Relaxed structures from a DFT study of Ga on Ba's site in BaTiO3 (R3m)

They can include metastable forms and reference structures, such as a clean host or a free molecule. Learned potentials proposed many of the starting structures, and made any amorphous part.

A periodic cell (Ba25GaO78Ti26, charge -1), relaxed in r2SCAN:
130
Lattice="-2.8399 11.4772 -4.6628 -8.5196 -1.6396 -9.3255 -5.6797 6.5584 9.3255" pbc="T T T"
O -9.921 4.108 -11.564
O -9.934 9.014 -11.544
Ti -11.36 9.836 -10.662
Ba -8.521 8.195 -9.328
O -8.521 3.247 -9.229
O -9.963 5.746 -9.232
O -11.358 8.167 -9.237
O -12.811 10.676 -9.237
O -9.908 10.677 -9.236
O -7.119 10.673 -9.233
O -14.204 13.097 -9.234
Ti -8.52 1.577 -8.273
Ti -11.357 6.564 -8.254
Ti -8.523 11.474 -8.251
Ba -8.519 4.905 -7.001
Ba -11.357 9.841 -7.011
Ba -5.674 9.844 -6.99
O -8.519 0.009 -6.883
O -9.971 2.471 -6.897
O -7.067 2.474 -6.896
O -11.362 4.892 -6.9
O -5.677 4.897 -6.898
O -12.802 7.394 -6.901
O -9.911 7.394 -6.899
O -7.12 7.392 -6.899
O -8.518 9.813 -6.902
O -12.758 12.314 -6.902
O -9.966 12.314 -6.897
Ti -11.355 3.27 -5.919
Ti -5.683 3.271 -5.916
Ti -8.509 8.201 -5.908
Ti -11.37 13.121 -5.906
Ba -8.519 1.636 -4.663
Ba -11.354 6.557 -4.667
Ba -5.68 6.559 -4.663
Ba -14.199 11.48 -4.662
Ba -8.521 11.476 -4.666
O -5.676 1.619 -4.57
O -9.915 4.113 -4.568
O -7.124 4.113 -4.565
O -4.233 4.112 -4.566
O -8.518 6.534 -4.568
O -12.756 9.03 -4.571
O -9.963 9.031 -4.57
O -7.073 9.033 -4.567
O -4.295 9 -4.584
O -11.363 11.449 -4.57
O -5.714 11.454 -4.583
O -15.583 13.92 -4.584
O -12.807 13.951 -4.568
O -9.921 13.951 -4.567
Ti -8.523 4.919 -3.578
Ti -2.837 4.916 -3.578
Ti -11.362 9.832 -3.58
Ti -5.633 9.864 -3.608
Ti -14.248 14.783 -3.608
Ba -2.837 8.22 -2.354
Ba -5.658 13.102 -2.355
Ba -11.369 3.283 -2.328
Ba -5.675 3.272 -2.328
Ba -14.199 8.187 -2.322
Ba -8.515 8.201 -2.333
Ba -11.375 13.12 -2.336
O -4.227 0.835 -2.239
O -2.836 3.246 -2.242
O -8.523 3.256 -2.237
O -12.766 5.747 -2.237
O -4.28 5.749 -2.236
O -9.968 5.754 -2.242
O -7.077 5.751 -2.237
O -11.361 8.166 -2.245
O -5.676 8.165 -2.236
O -12.802 10.664 -2.24
O -9.92 10.672 -2.238
O -7.129 10.678 -2.235
O -4.266 10.654 -2.218
O -14.204 13.078 -2.232
O -8.523 13.096 -2.237
O -12.754 15.597 -2.235
Ti -5.676 6.564 -1.255
Ti -8.516 11.475 -1.255
Ti -2.817 1.624 -1.24
Ti -11.383 6.544 -1.241
Ti -14.204 11.467 -1.249
Ba -8.522 4.918 -0.001
Ba -2.836 4.916 -0.001
Ba -11.365 9.837 -0.002
Ba -5.678 9.839 -0.004
Ba -8.521 14.754 0
O -4.287 2.474 0.095
O -1.42 2.501 0.079
O -11.324 4.897 0.077
O -5.681 4.892 0.096
O -12.779 7.42 0.077
O -9.913 7.396 0.095
O -7.121 7.394 0.096
O -4.236 7.39 0.093
O -8.52 9.816 0.096
O -12.753 12.311 0.097
O -9.964 12.313 0.096
O -7.082 12.315 0.092
O -11.361 14.733 0.094
Ti -5.678 3.275 1.082
Ti -8.524 8.196 1.08
Ti -11.357 13.117 1.084
Ti -5.677 13.117 1.071
Ba -11.383 6.544 2.307
Ba -5.679 6.556 2.328
Ba -8.519 11.485 2.334
O -7.124 4.114 2.427
O -4.241 4.109 2.426
O -8.521 6.539 2.425
O -9.958 9.03 2.426
O -7.074 9.034 2.427
O -5.68 11.454 2.425
O -9.912 13.96 2.42
O -7.129 13.959 2.422
O -8.52 16.393 2.437
Ti -8.53 4.918 3.408
Ti -5.679 9.838 3.413
Ti -8.519 14.776 3.425
Ba -8.522 8.197 4.665
O -7.074 5.754 4.759
O -4.286 5.752 4.758
O -5.679 8.175 4.755
O -7.119 10.669 4.757
O -8.52 13.087 4.757
Ti -5.678 6.556 5.744
O -7.107 7.383 7.095
Ga -5.689 6.533 8.997

A periodic cell (Ba11GaO36Ti12, atomic moments summing to 0.7 μB), relaxed in r2SCAN:
60
Lattice="-5.6797 6.5584 -4.6628 2.8399 8.198 4.6628 5.6797 6.5584 -4.6628" pbc="T T T"
Ba -0.037 9.87 -6.964
O -2.882 9.791 -6.864
O 2.827 9.788 -6.878
O -1.458 12.298 -6.854
O 1.39 12.3 -6.863
O -0.032 14.784 -6.854
O 1.441 17.268 -6.866
Ti -0.037 13.122 -5.995
Ti -2.85 8.232 -5.828
Ti 2.734 8.249 -5.821
Ba -0.041 6.566 -4.63
O 1.391 9.018 -4.572
O 4.239 9.067 -4.551
Ba 2.8 11.486 -4.631
O 2.806 16.434 -4.575
O -2.843 6.546 -4.548
O 2.78 6.529 -4.546
O -1.44 9.029 -4.549
O -0.028 11.443 -4.544
O 1.415 13.982 -4.548
O 4.193 13.982 -4.549
Ti 5.638 9.779 -3.583
Ti -0.08 9.884 -3.504
Ti 2.794 14.698 -3.522
Ba 2.821 8.193 -2.351
Ba -0.031 3.295 -2.308
Ba -2.894 8.184 -2.307
Ba -0.039 13.119 -2.307
Ba 5.64 13.11 -2.301
O -1.427 5.761 -2.214
O 1.363 5.763 -2.219
O -0.03 8.191 -2.215
O -1.456 10.684 -2.25
O 1.412 10.68 -2.22
O 4.185 10.696 -2.199
O 2.802 13.139 -2.241
O 1.336 15.606 -2.222
O 4.269 15.598 -2.223
O -1.517 15.552 -2.089
Ti -0.045 6.541 -1.234
Ti 2.8 11.479 -1.199
Ti -2.91 11.424 -1.107
Ba 2.793 4.921 0.038
Ba 5.63 9.85 0.049
Ba -0.051 9.853 0.044
O 1.385 2.514 0.121
O -0.037 4.915 0.117
O 1.406 7.406 0.117
O 4.201 7.408 0.109
O 2.795 9.84 0.112
O -1.415 12.296 0.1
O 1.364 12.327 0.103
O 4.256 12.327 0.113
O 7.049 12.288 0.096
Ti 2.801 8.192 1.026
Ti -0.095 13.161 1.073
Ti 5.682 13.165 1.085
O 2.815 6.668 2.543
O 1.455 8.986 2.564
Ga 2.783 8.207 3.806

A periodic cell (Ba11GaO36Ti12, atomic moments summing to 0.7 μB), relaxed in r2SCAN:
60
Lattice="-5.6797 6.5584 -4.6628 2.8399 8.198 4.6628 5.6797 6.5584 -4.6628" pbc="T T T"
Ba -0.021 9.886 -6.999
O 2.861 9.817 -6.919
O -1.4 12.336 -6.86
O 1.44 12.323 -6.898
O 0.015 14.808 -6.895
O 1.461 17.278 -6.895
Ti 0.002 13.141 -6.007
Ba -0.005 6.577 -4.657
Ba 2.831 11.504 -4.658
O -2.79 6.594 -4.621
O 3.009 6.568 -4.62
O 1.433 9.016 -4.589
O -4.233 9.095 -4.613
O -1.377 9.067 -4.57
O 4.274 9.108 -4.578
O 0.026 11.463 -4.57
O 1.445 14 -4.58
O 4.232 13.981 -4.599
O 2.823 16.441 -4.591
Ti 5.674 9.771 -3.616
Ti -0.029 9.874 -3.575
Ti 2.757 4.885 -3.454
Ti 2.771 14.771 -3.544
Ba -2.861 8.202 -2.352
Ba 5.596 13.082 -2.382
Ba -0.026 3.269 -2.305
O 2.869 3.346 -2.309
O 1.435 5.783 -2.299
Ba 2.862 8.199 -2.342
O -1.444 10.716 -2.266
Ba -0.037 13.145 -2.324
O 2.819 13.132 -2.261
O -1.352 15.649 -2.29
O 1.42 15.627 -2.266
O -1.378 5.787 -2.242
O 0.009 8.196 -2.235
O 1.434 10.687 -2.237
O 4.21 10.701 -2.23
O 4.306 15.603 -2.246
Ti -0.055 6.588 -1.216
Ti -2.863 11.446 -1.198
Ti 2.802 11.485 -1.238
Ti -0.083 16.312 -1.175
Ti 5.612 16.437 -1.201
Ga 7.827 14.395 -0.508
Ba 2.824 4.948 0.011
Ba -0.012 9.848 0.017
Ba 5.648 9.865 0.013
O 7.159 12.475 0.033
O 0.011 4.926 0.073
O 1.447 7.415 0.105
O 4.228 7.42 0.105
O 2.808 9.852 0.106
O -1.354 12.295 0.087
O 1.398 12.353 0.087
O 4.3 12.358 0.074
Ti 2.835 8.213 1.083
Ti -0.069 13.136 1.062
O 2.816 6.667 2.537
O 1.473 8.97 2.54

A periodic cell (Ba11GaO36Ti12, net moment 1 μB), relaxed in HSE06:
60
Lattice="-5.6797 6.5584 -4.6628 2.8399 8.198 4.6628 5.6797 6.5584 -4.6628" pbc="T T T"
Ba 0.061 9.862 -6.982
O 2.804 9.868 -6.984
O -2.89 9.778 -6.913
O 1.392 12.306 -6.851
Ti -2.708 8.236 -5.845
Ti 3.016 8.151 -5.758
Ti 0.16 13.028 -5.793
O 1.351 13.932 -4.653
Ba 0.032 6.558 -4.619
O 2.769 6.578 -4.611
O -1.489 8.96 -4.64
O 1.359 9.048 -4.596
O 4.211 9.072 -4.621
Ba -2.797 11.442 -4.621
O -0.048 11.512 -4.646
Ba 2.889 11.466 -4.617
O 4.191 13.991 -4.592
Ba 0.056 16.386 -4.614
O 2.835 16.462 -4.624
Ti 3.049 5.024 -3.502
Ti 5.745 9.637 -3.461
Ti 0.143 9.763 -3.432
Ti 2.988 14.704 -3.42
Ba 0.101 13.055 -2.366
Ba 0.062 3.242 -2.273
O 4.178 5.726 -2.262
O -1.462 5.754 -2.344
Ba -2.819 8.141 -2.324
Ba 2.889 8.185 -2.284
O -0.03 8.255 -2.314
O 5.656 8.273 -2.262
O 1.353 10.634 -2.329
O -1.493 10.706 -2.256
O 7.096 10.709 -2.262
O 2.818 13.135 -2.31
Ba 5.757 13.102 -2.274
O 1.347 15.58 -2.261
O 4.189 15.555 -2.31
O 1.359 5.786 -2.243
O 4.193 10.691 -2.238
Ti -2.804 11.353 -1.174
Ti 0.105 6.468 -1.116
Ti 2.996 11.462 -1.103
Ga -2.114 14.334 -0.516
O -0.041 5.019 -0.01
Ba 0.028 9.825 0.027
O 4.165 12.286 0.007
O -1.511 12.439 0.007
O -0.186 14.724 0.019
O 1.37 2.559 0.118
O 1.402 7.391 0.068
O 4.174 7.429 0.112
O 2.823 9.849 0.081
O 1.337 12.326 0.058
O 6.984 12.292 0.108
Ti 2.907 8.167 1.143
Ti 0.121 13.05 1.209
O 1.293 9.09 2.392
O 2.832 6.668 2.484
O 4.151 8.943 2.494

A periodic cell (Ba11GaO36Ti12, net moment 1 μB), relaxed in DD-RSH-CAM:
60
Lattice="-5.6797 6.5584 -4.6628 2.8399 8.198 4.6628 5.6797 6.5584 -4.6628" pbc="T T T"
Ba 0.058 9.859 -6.987
O 2.808 9.868 -6.977
O -2.89 9.768 -6.905
O 1.394 12.304 -6.853
Ti -2.709 8.235 -5.848
Ti 3.016 8.156 -5.751
Ti 0.16 13.023 -5.796
O -0.046 11.517 -4.657
O 1.342 13.925 -4.664
Ba 0.029 6.554 -4.62
O 2.773 6.578 -4.606
O -1.486 8.954 -4.647
O 1.361 9.046 -4.592
O 4.214 9.07 -4.614
Ba -2.804 11.438 -4.623
Ba 2.894 11.47 -4.617
O 4.187 13.996 -4.591
Ba 0.054 16.388 -4.611
O 2.833 16.462 -4.631
Ti -2.725 4.858 -3.452
Ti 3.048 5.032 -3.504
Ti 5.741 9.632 -3.456
Ti 0.145 9.758 -3.428
Ti 2.985 14.712 -3.419
Ba 0.105 13.053 -2.368
Ba 0.065 3.243 -2.269
O 4.176 5.719 -2.27
O -1.459 5.754 -2.349
Ba -2.82 8.144 -2.328
Ba 2.896 8.182 -2.278
O -0.022 8.257 -2.318
O 5.658 8.275 -2.265
O 1.355 10.631 -2.332
O -1.498 10.704 -2.256
O 7.097 10.709 -2.256
O 2.822 13.134 -2.31
Ba 5.762 13.104 -2.276
O 1.347 15.578 -2.261
O 4.184 15.551 -2.314
O 1.359 5.792 -2.244
O 4.191 10.693 -2.231
O -1.527 15.494 -2.167
Ti -2.808 11.354 -1.179
Ti 0.107 6.472 -1.113
Ti 2.994 11.467 -1.101
Ga -2.111 14.325 -0.529
O -0.037 5.028 -0.015
Ba 0.029 9.832 0.034
O 4.165 12.286 0.004
O -1.513 12.44 0.003
O -0.193 14.716 0.014
O 1.364 2.56 0.125
O 1.403 7.393 0.068
O 4.165 7.431 0.118
O 2.829 9.849 0.083
O 1.337 12.326 0.064
O 6.979 12.298 0.112
Ti 2.909 8.171 1.145
O 1.289 9.094 2.399
O 2.839 6.668 2.488

A periodic cell (Ba11GaO36Ti12, charge -1), relaxed in DD-RSH-CAM:
60
Lattice="-5.6797 6.5584 -4.6628 2.8399 8.198 4.6628 5.6797 6.5584 -4.6628" pbc="T T T"
Ba 0.068 9.844 -6.968
O -2.868 9.769 -6.905
O 2.819 9.768 -6.907
O 1.386 12.287 -6.885
Ti 3.045 8.248 -5.814
Ti -2.71 8.272 -5.847
Ti 0.148 13.03 -5.781
O -1.486 8.977 -4.66
O -0.044 11.52 -4.661
O 1.332 13.913 -4.673
O 2.796 16.442 -4.663
O -2.901 6.488 -4.583
O 2.779 6.529 -4.599
Ba 0.056 6.562 -4.627
O 1.358 9.037 -4.582
O 4.201 9.043 -4.645
Ba -2.791 11.463 -4.604
Ba 2.901 11.464 -4.613
O 4.181 13.974 -4.607
Ba 0.053 16.377 -4.614
Ti -2.711 4.982 -3.509
Ti 3.037 5.041 -3.534
Ti 5.818 9.696 -3.414
Ti 0.141 9.767 -3.423
Ti 2.976 14.69 -3.408
Ba 0.069 3.277 -2.286
O -1.488 5.715 -2.345
O 4.18 5.706 -2.283
O 1.36 5.771 -2.267
Ba -2.789 8.184 -2.288
Ba 2.916 8.177 -2.275
O -0.038 8.256 -2.336
O 5.659 8.257 -2.28
O 1.337 10.645 -2.342
O 7.014 10.64 -2.345
O -1.507 10.694 -2.264
O 4.181 10.69 -2.263
Ba 0.051 13.098 -2.292
Ba 5.756 13.091 -2.273
O 2.802 13.163 -2.337
O 4.182 15.535 -2.337
O 1.35 15.585 -2.256
Ti 0.142 6.49 -1.083
Ti -2.707 11.423 -1.069
Ti 2.979 11.412 -1.074
Ga -2.492 14.708 -0.062
O -0.03 4.991 -0.023
O 1.345 7.372 -0.007
O 2.808 9.901 0.005
O -1.478 12.247 0.012
O 4.184 12.278 -0.004
O 1.382 2.493 0.079
O 4.172 7.426 0.085
Ba 0.052 9.825 0.051
O 1.348 12.319 0.068
O 7.012 12.281 0.072
Ti 2.972 8.124 1.29
O 2.809 6.584 2.32
O 4.201 8.987 2.348
O 1.348 9.047 2.363

A periodic cell (Ba11GaO36Ti12, charge +1), relaxed in HSE06:
60
Lattice="-5.6797 6.5584 -4.6628 2.8399 8.198 4.6628 5.6797 6.5584 -4.6628" pbc="T T T"
Ba 0.03 9.869 -6.985
O 2.804 9.884 -6.978
O -2.875 9.788 -6.895
O -1.452 12.3 -6.894
O -0.024 14.769 -6.894
O 1.467 17.279 -6.877
O 1.373 12.33 -6.831
Ti -0.02 13.126 -6.036
Ti -2.724 8.273 -5.83
Ba 0.012 6.547 -4.653
Ba 2.86 11.471 -4.651
O 2.798 6.545 -4.608
O -3.084 6.57 -4.597
O -1.453 8.977 -4.575
O 4.241 9.063 -4.609
O -0.024 11.398 -4.551
Ba -2.83 11.472 -4.637
O 1.489 14.004 -4.552
O 4.229 13.984 -4.556
Ba 0.02 16.376 -4.635
O 2.87 16.445 -4.563
O 1.36 9.038 -4.547
Ti 5.662 9.753 -3.643
Ti 2.896 14.716 -3.564
Ti 0.084 9.841 -3.546
Ti -2.737 4.835 -3.411
Ba 2.857 8.19 -2.355
Ba 0.168 13.03 -2.45
Ba 0.038 3.24 -2.299
O -1.451 5.761 -2.295
Ba -2.869 8.17 -2.343
Ba 5.724 13.091 -2.322
O 1.356 5.769 -2.221
O -0.016 8.154 -2.211
O 1.436 10.649 -2.244
O -1.469 10.716 -2.205
O 4.212 10.68 -2.208
O 2.861 13.099 -2.248
O 1.348 15.596 -2.205
O 4.277 15.613 -2.224
O -2.835 13.249 -2.057
O -1.532 15.505 -2.076
Ti 0.054 6.546 -1.231
Ti -2.843 11.352 -1.179
Ti 2.935 11.476 -1.221
Ti 5.744 16.254 -1.202
Ga -1.89 14.22 -0.712
Ba 0.022 9.835 0.003
O 1.381 2.554 0.104
O -0.038 4.907 0.083
O 1.447 7.367 0.106
O 4.216 7.405 0.14
O 2.857 9.816 0.118
O 4.247 12.308 0.084
O 7.001 12.283 0.121
O 1.332 12.352 0.086
O -1.527 12.52 0.078
Ti 2.847 8.2 1.061
Ti 5.757 13.131 1.057
O 1.328 9.07 2.375

A periodic cell (Ba11GaO36Ti12, atomic moments summing to 0.7 μB), relaxed in HSE06:
60
Lattice="-5.6797 6.5584 -4.6628 2.8399 8.198 4.6628 5.6797 6.5584 -4.6628" pbc="T T T"
Ba 0.056 9.855 -6.975
O 2.806 9.87 -6.988
O -2.885 9.789 -6.922
O 1.397 12.304 -6.867
Ti -2.715 8.239 -5.837
Ti 0.156 13.031 -5.8
Ti 3.015 8.139 -5.747
O -0.039 11.512 -4.651
O 1.359 13.933 -4.658
O -3.034 6.537 -4.648
Ba 0.026 6.553 -4.616
O 2.772 6.574 -4.615
O -1.482 8.964 -4.641
O 1.366 9.043 -4.596
O 4.213 9.065 -4.625
Ba -2.799 11.45 -4.617
Ba 2.886 11.464 -4.613
O 4.198 13.987 -4.597
Ba 0.047 16.383 -4.612
O 2.836 16.462 -4.628
Ti 3.042 5.006 -3.496
Ti 5.752 9.649 -3.461
Ti -2.724 4.855 -3.441
Ti 0.141 9.763 -3.429
Ti 2.981 14.702 -3.418
Ba 0.093 13.06 -2.359
Ba 0.053 3.249 -2.271
O 4.185 5.722 -2.268
O -1.462 5.752 -2.344
Ba -2.82 8.149 -2.317
Ba 2.89 8.182 -2.283
O -0.027 8.253 -2.313
O 5.659 8.269 -2.269
O 1.362 10.636 -2.325
O -1.487 10.707 -2.257
O 7.092 10.701 -2.271
O 2.82 13.137 -2.314
Ba 5.746 13.101 -2.273
O 1.349 15.579 -2.262
O 4.192 15.556 -2.312
O 1.362 5.785 -2.246
O 4.196 10.688 -2.24
Ti -2.807 11.36 -1.165
Ti 0.106 6.475 -1.106
Ti 2.987 11.453 -1.096
Ga -2.123 14.345 -0.496
O -0.039 5.008 -0.005
Ba 0.023 9.83 0.033
O 4.173 12.287 0.01
O -1.52 12.445 0.003
O 1.378 2.551 0.107
O 1.396 7.389 0.063
O 4.177 7.428 0.111
O 2.821 9.855 0.075
O 1.34 12.329 0.053
O 6.994 12.29 0.098
Ti 2.905 8.168 1.161
O 1.302 9.083 2.385
O 2.828 6.671 2.481
O 4.149 8.948 2.491

A periodic cell (Ba11GaO36Ti12, charge -1), relaxed in HSE06:
60
Lattice="-5.6797 6.5584 -4.6628 2.8399 8.198 4.6628 5.6797 6.5584 -4.6628" pbc="T T T"
Ba 0.056 9.846 -6.968
O -2.867 9.779 -6.917
O 2.815 9.779 -6.918
O 1.381 12.294 -6.897
Ti 3.028 8.241 -5.82
Ti -2.719 8.266 -5.845
Ti 0.134 13.044 -5.781
O -0.036 11.511 -4.655
O 1.352 13.921 -4.662
O -2.896 6.501 -4.588
O 2.778 6.53 -4.604
Ba 0.043 6.559 -4.626
O -1.477 8.983 -4.647
O 1.359 9.035 -4.588
O 4.204 9.041 -4.641
Ba -2.794 11.462 -4.61
Ba 2.892 11.463 -4.616
O 4.196 13.968 -4.608
Ba 0.047 16.379 -4.622
O 2.804 16.434 -4.65
Ti -2.722 4.979 -3.512
Ti 3.025 5.029 -3.535
Ti 5.809 9.712 -3.427
Ti 0.132 9.774 -3.422
Ti 2.971 14.692 -3.417
Ba 0.056 3.273 -2.286
O -1.48 5.719 -2.33
O 4.19 5.713 -2.28
O 1.363 5.761 -2.269
Ba -2.801 8.184 -2.287
O -0.037 8.243 -2.326
Ba 2.903 8.176 -2.284
O 5.656 8.248 -2.284
O 1.357 10.649 -2.329
O 7.031 10.643 -2.336
O -1.493 10.69 -2.265
O 4.193 10.686 -2.269
Ba 0.041 13.099 -2.295
Ba 5.746 13.095 -2.277
O 2.807 13.153 -2.327
O 4.197 15.544 -2.324
O 1.359 15.582 -2.259
Ti 0.133 6.49 -1.09
Ti -2.718 11.427 -1.079
Ti 2.976 11.413 -1.081
O -0.028 4.974 -0.008
O 1.355 7.372 0.003
Ba 0.046 9.826 0.04
O 2.81 9.887 0.011
O -1.47 12.26 0.018
O 4.198 12.283 0.007
Ga -2.534 14.714 -0.038
O 1.384 2.486 0.074
O 4.184 7.42 0.077
O 1.356 12.317 0.063
O 7.025 12.281 0.064
Ti 2.966 8.126 1.285
O 2.81 6.575 2.328
O 4.214 8.996 2.348
O 1.354 9.043 2.361

A periodic cell (Ba11GaO36Ti12, charge +1), relaxed in DD-RSH-CAM:
60
Lattice="-5.6797 6.5584 -4.6628 2.8399 8.198 4.6628 5.6797 6.5584 -4.6628" pbc="T T T"
Ba 0.036 9.869 -6.987
O 2.814 9.879 -6.982
O -2.883 9.793 -6.889
O 1.463 17.29 -6.868
O 1.361 12.331 -6.841
Ti -0.025 13.125 -6.044
Ti -2.73 8.277 -5.829
Ba 0.014 6.549 -4.656
Ba 2.857 11.47 -4.653
O -3.066 6.55 -4.608
O 2.787 6.54 -4.62
O -1.446 8.972 -4.575
O 4.239 9.072 -4.61
O -0.014 11.389 -4.55
Ba -2.829 11.471 -4.639
Ba 0.025 16.375 -4.642
O 2.891 16.44 -4.567
O 1.362 9.036 -4.538
O 1.503 14.003 -4.545
O 4.232 13.978 -4.54
Ti 5.662 9.751 -3.646
Ti 2.903 14.72 -3.563
Ti 0.083 9.836 -3.548
Ti -2.732 4.831 -3.416
Ba 0.172 13.027 -2.458
Ba 2.85 8.194 -2.355
Ba 0.041 3.241 -2.303
O -1.451 5.755 -2.286
Ba -2.871 8.167 -2.342
Ba 5.723 13.087 -2.326
O 1.339 5.782 -2.228
O 4.223 5.751 -2.233
O -0.033 8.156 -2.209
O 5.646 8.207 -2.234
O -1.485 10.731 -2.212
O 1.423 10.656 -2.245
O 4.191 10.694 -2.216
O 2.847 13.11 -2.234
O 1.328 15.614 -2.216
O 4.269 15.621 -2.224
O -1.539 15.51 -2.064
O -2.838 13.253 -2.048
Ti 0.048 6.547 -1.232
Ti -2.846 11.357 -1.175
Ti 2.93 11.482 -1.219
Ti 5.739 16.255 -1.207
Ga -1.879 14.214 -0.719
Ba 0.025 9.832 0
O 1.385 2.543 0.115
O -0.022 4.895 0.081
O 1.456 7.362 0.106
O 2.867 9.81 0.124
O 1.351 12.339 0.104
O 4.266 12.297 0.076
O 7.012 12.284 0.133
O -1.502 12.516 0.072
O 4.214 7.407 0.154
Ti 2.843 8.201 1.066
Ti 5.758 13.131 1.051
O 1.32 9.07 2.375

A periodic cell (Ba11GaO36Ti12, atomic moments summing to 0.7 μB), relaxed in DD-RSH-CAM:
60
Lattice="-5.6797 6.5584 -4.6628 2.8399 8.198 4.6628 5.6797 6.5584 -4.6628" pbc="T T T"
Ba 0.055 9.851 -6.98
O 2.817 9.861 -6.984
O -2.891 9.786 -6.925
O 1.407 12.292 -6.855
Ti 3.014 8.139 -5.752
Ti -2.724 8.241 -5.846
Ti 0.157 13.029 -5.808
O -1.489 8.969 -4.655
O 1.35 13.934 -4.665
Ba 0.018 6.556 -4.621
O 2.768 6.573 -4.614
O 1.37 9.051 -4.58
O 4.214 9.064 -4.619
Ba -2.803 11.452 -4.623
O -0.044 11.521 -4.65
Ba 2.896 11.466 -4.606
O 4.199 13.993 -4.581
Ba 0.046 16.384 -4.618
O 2.829 16.467 -4.632
Ti 3.044 5.008 -3.504
Ti 5.756 9.644 -3.464
Ti -2.727 4.855 -3.446
Ti 0.139 9.767 -3.429
Ti 2.979 14.71 -3.415
Ba 0.096 13.063 -2.361
Ba 0.059 3.249 -2.27
O -1.453 5.741 -2.34
O 4.191 5.713 -2.272
Ba -2.814 8.147 -2.322
Ba 2.894 8.182 -2.281
O -0.021 8.257 -2.31
O 5.668 8.26 -2.278
O 1.359 10.634 -2.32
O -1.502 10.709 -2.263
O 7.091 10.695 -2.275
O 2.82 13.146 -2.306
Ba 5.748 13.1 -2.277
O 1.336 15.589 -2.273
O 4.19 15.56 -2.303
O 1.352 5.796 -2.247
O 4.182 10.695 -2.233
O -1.533 15.497 -2.162
Ti -2.811 11.366 -1.169
Ti 0.103 6.477 -1.111
Ti 2.98 11.461 -1.092
Ga -2.132 14.345 -0.527
O -0.032 5.011 -0.007
Ba 0.02 9.834 0.036
O 4.174 12.292 0.009
O -1.507 12.436 -0.003
O -0.189 14.719 0.016
O 1.38 2.543 0.11
O 1.405 7.389 0.066
O 4.177 7.432 0.126
O 2.829 9.852 0.089
O 1.35 12.316 0.066
O 6.999 12.291 0.103
Ti 2.899 8.171 1.153
O 1.303 9.081 2.39
O 2.836 6.668 2.488

A periodic cell (Ba11GaO36Ti12, charge -1), relaxed in DD-RSH-CAM:
60
Lattice="-5.6797 6.5584 -4.6628 2.8399 8.198 4.6628 5.6797 6.5584 -4.6628" pbc="T T T"
Ba 0.061 9.846 -6.972
O -2.878 9.777 -6.92
O 2.806 9.77 -6.918
O 1.397 12.291 -6.878
Ti 3.02 8.24 -5.821
Ti -2.722 8.269 -5.849
Ti 0.14 13.039 -5.787
O -1.478 8.989 -4.665
O 4.203 9.041 -4.653
O -0.035 11.518 -4.651
O 1.345 13.923 -4.666
O 2.804 16.437 -4.659
O -2.871 6.488 -4.586
O 2.779 6.52 -4.602
Ba 0.048 6.562 -4.63
O 1.365 9.038 -4.575
Ba -2.792 11.466 -4.611
Ba 2.902 11.462 -4.614
O 4.195 13.967 -4.602
Ba 0.044 16.377 -4.624
Ti -2.724 4.976 -3.513
Ti 3.029 5.024 -3.534
Ti 5.812 9.709 -3.42
Ti 0.136 9.776 -3.42
Ti 2.971 14.692 -3.416
Ba 0.063 3.277 -2.289
O -1.473 5.702 -2.335
O 4.195 5.699 -2.28
O 1.354 5.776 -2.266
Ba -2.792 8.185 -2.29
O -0.03 8.25 -2.322
Ba 2.912 8.175 -2.282
O 5.666 8.242 -2.285
O 1.357 10.645 -2.33
O 7.033 10.631 -2.337
O -1.501 10.694 -2.271
O 4.181 10.688 -2.27
Ba 0.043 13.102 -2.3
Ba 5.748 13.095 -2.279
O 2.81 13.158 -2.326
O 4.192 15.536 -2.323
O 1.348 15.595 -2.273
Ti 0.129 6.49 -1.085
Ti -2.719 11.432 -1.078
Ti 2.969 11.415 -1.077
Ga -2.565 14.731 -0.091
O -0.029 4.977 -0.004
O 1.351 7.377 0.003
Ba 0.047 9.824 0.047
O 2.807 9.891 0.012
O -1.47 12.259 0.009
O 4.192 12.286 0.001
O 1.388 2.487 0.085
O 4.184 7.426 0.099
O 1.358 12.306 0.073
O 7.028 12.275 0.076
Ti 2.963 8.129 1.286
O 2.816 6.579 2.333
O 4.205 8.986 2.372
O 1.349 9.054 2.36
